Relaxed structures from a DFT study of interstitial B in InSb (F-43m)

They can include metastable forms and reference structures, such as a clean host or a free molecule. Learned potentials proposed many of the starting structures, and made any amorphous part.

A periodic cell (BIn27Sb27, charge +1), relaxed in DD-RSH-CAM:
55
Lattice="9.7811 0 -9.7811 0 9.7811 -9.7811 9.7811 9.7811 0" pbc="T T T"
In 18.675 18.481 -18.732
Sb 11.249 11.234 -18.301
Sb 14.519 14.511 -17.921
Sb 17.08 17.201 -17.059
In 9.825 6.355 -16.083
Sb 11.419 8.212 -14.707
Sb 14.661 11.361 -14.679
Sb 8.22 11.462 -14.693
Sb 11.37 14.644 -14.69
Sb 14.577 17.899 -14.573
Sb 17.91 14.518 -14.527
In 13.074 13.067 -13.072
In 6.525 6.507 -12.999
In 9.804 9.814 -13.034
Sb 11.476 4.973 -11.471
Sb 5.007 11.506 -11.485
Sb 8.171 8.175 -11.436
Sb 14.727 8.219 -11.411
Sb 11.436 11.46 -11.425
Sb 14.681 14.653 -11.373
Sb 8.224 14.792 -11.391
Sb 11.387 18.279 -11.399
Sb 18.288 11.265 -11.292
In 6.695 3.219 -9.813
In 16.096 6.355 -9.812
In 9.839 6.572 -9.825
In 3.253 6.679 -9.847
In 6.567 9.842 -9.827
In 13.051 9.815 -9.794
In 9.802 13.079 -9.789
Sb 8.203 4.953 -8.2
Sb 4.945 8.208 -8.199
Sb 11.451 8.176 -8.164
Sb 8.179 11.453 -8.169
Sb 14.714 11.465 -8.22
Sb 11.402 14.797 -8.219
In 9.803 3.205 -6.691
In 3.209 9.811 -6.668
In 3.329 3.401 -6.636
In 6.571 6.581 -6.564
In 9.841 9.842 -6.558
In 13.011 6.5 -6.518
In 6.511 13.01 -6.515
In 6.321 0.157 -6.31
Sb 11.503 11.515 -5.015
Sb 4.946 4.966 -4.935
Sb 8.206 8.209 -4.945
In 3.299 0.16 -3.299
In 6.631 3.394 -3.304
In 3.329 6.611 -3.31
In 9.849 6.662 -3.259
In 0.132 3.215 -3.233
In 6.659 9.823 -3.231
B 0.356 0.208 -0.408
In 3.21 3.195 -0.12
